Cs4Rb2Mn2O5 (C2/m)

The starting structure is that of Cs4Rb2Fe2O5 (C2/m), with Fe replaced by Mn.

Method
VASP relaxed the atoms and the lattice in PBE+U, with PBE PAW potentials (O, Mn_pv, Rb_sv, Cs_sv), a 520 eV cutoff, Gaussian smearing of 0.05 eV, U = 3.9 eV on Mn d and 4×4×3 k-points along the computed cell's own vectors. r2SCAN was run once at that geometry, with no U, from the same starting spins. The spins are collinear and spin–orbit coupling is left out, so no moment has an orbital part. An atom's moment is the part within a sphere round it, so the atoms' moments needn't add up to the cell's. In a test, such moments on V to Ni lay typically 0.2 to 0.4 μB from measured ordered moments. In a test, a search of spin orders like the one below ended with antiparallel spins for three in four known antiferromagnets, and with parallel ones for seven in eight ferromagnets.

Computing times, on virtual CPUs of a shared Intel Xeon server
Method | k-points | Work | Runs | Total CPU time
PBE+U (VASP) | 4×4×3 | 1 cell of 13 atoms, relaxed | 8 | 2.4 h
r2SCAN (VASP) | 4×4×3 | 1 cell of 13 atoms, fixed geometry | 1 | 35 min
A total includes any relaxation, mostly from another method's geometry, and further runs for band edges, spin states, other properties or references, whose cells and meshes can differ.

The PBE+U formation energy is against the pure elements, each relaxed by the same method but with no U on Mn. It includes the fitted corrections of Wang et al. (2021) that the Materials Project uses: −0.687 eV for each O and −1.668 eV for each Mn. In a test on known compounds, such values lay typically 0.05 eV per atom from measured enthalpies, and over 0.18 in one case of ten. It doesn't show whether the crystal is stable against other compounds.

Results
Net spin moment of the 13-atom cell: PBE+U gives 0.00 μB, r2SCAN gives 0.00 μB
Formation energy: PBE+U gives −1.481 eV/atom
Volume: PBE+U gives 26.37 Å³ per atom

In PBE+U the state given has antiparallel spins that cancel, and a gap at the computed k-points. Its spins started with sizes of 5 μB on Mn. The crystal was first relaxed from a start with parallel spins, and two other patterns of signs were then tried at that geometry. The lower lay 23 meV per atom of Mn below the first state, so it was relaxed in its turn and is the one given. The first had parallel spins, with a net moment of 10.00 μB for this cell. An order that wasn't tried may lie lower. The relaxation kept the symmetry of the atoms and their starting spins. Any distortions of under 0.02 Å were then averaged out.

Structure
The crystal is monoclinic (C2/m). Its 13-atom cell in JSON:
{"lattice_angstrom": [[3.6789, -6.3436, 0.0763], [3.6789, 6.3436, 0.0763], [-0.2827, 0.0, 7.3384]], "species": ["O", "O", "O", "O", "O", "Mn", "Mn", "Rb", "Rb", "Cs", "Cs", "Cs", "Cs"], "fractional": [[0.0, 0.0, 0.0], [0.5677, 0.836, 0.7128], [0.4323, 0.164, 0.2872], [0.164, 0.4323, 0.2872], [0.836, 0.5677, 0.7128], [0.8032, 0.8032, 0.8053], [0.1968, 0.1968, 0.1947], [0.7748, 0.2252, 0.5], [0.2252, 0.7748, 0.5], [0.3397, 0.3397, 0.6852], [0.6603, 0.6603, 0.3148], [0.763, 0.237, 0.0], [0.237, 0.763, 0.0]]}

Spin moments in μB, in the same order of atoms:
PBE+U: 0.00 0.02 −0.02 −0.02 0.02 4.42 −4.42 0.00 0.00 0.00 0.00 0.00 0.00
r2SCAN: 0.00 0.06 −0.06 −0.06 0.06 4.24 −4.24 0.00 0.00 0.00 0.00 0.00 0.00